La2TeSO2 (Aem2)

This crystal was modelled from LaSO (Cmce) by replacing 50% of the S by Te in an ordered pattern.

Method
PBE: plane-wave DFT (VASP), gave the structure
HSE06+D3(BJ): hybrid DFT (VASP), at the PBE geometry
MACE-MPA-0: machine-learned potential, relaxed for itself
SCAN: meta-GGA DFT (VASP), at the PBE geometry

Computing times, on virtual CPUs of a shared server
Method | k-points | One run
PBE (VASP) | 6×6×6 | 3.8 min on 12 CPUs
SCAN (VASP) | 6×6×6 | 11 min on 8 CPUs
HSE06+D3(BJ) (VASP) | 3×3×3 | 13 min on 12 CPUs
MACE-MPA-0 | n/a | under 1 s on 1 CPU
One run is the wall time to compute the 12-atom cell from scratch, at fixed geometry with those k-points, plus any analysis of its bands, orbitals and charges, which differs between methods.

Spin-orbit coupling is left out of the properties listed below, though the crystal holds Te. The formation energy's elemental references include the S8 molecule.

Structure
The crystal is orthorhombic (Aem2). Its primitive cell in POSCAR format:
La2TeSO2
1.0
6.8927 -3.0576 0
6.8927 3.0576 0
0 0 6.1677
O Te S La
4 2 2 4
Direct
0.5106 0.9894 0.25
0.0223 0.4777 0.75
0.0106 0.4894 0.25
0.5223 0.9777 0.75
0.6139 0.3861 0.6249
0.1139 0.8861 0.8751
0.3252 0.6748 0.3441
0.8252 0.1748 0.1559
0.3455 0.3176 0.0041
0.1824 0.1545 0.4959
0.8455 0.8176 0.4959
0.6824 0.6545 0.0041

La has 4 O at 2.42 to 2.49 Å.

Properties
Band gap (eV): PBE gives 0.03, HSE06+D3(BJ) gives 0.63, SCAN gives 0.18
Formation energy (eV/atom): PBE gives −2.534, MACE-MPA-0 gives −2.632
Volume per atom (Å³): PBE gives 21.66, MACE-MPA-0 gives 21.50
Bulk modulus (GPa): MACE-MPA-0 gives 83

Stability
At 0 K, MACE-MPA-0 finds no imaginary vibration in a supercell of 24 atoms.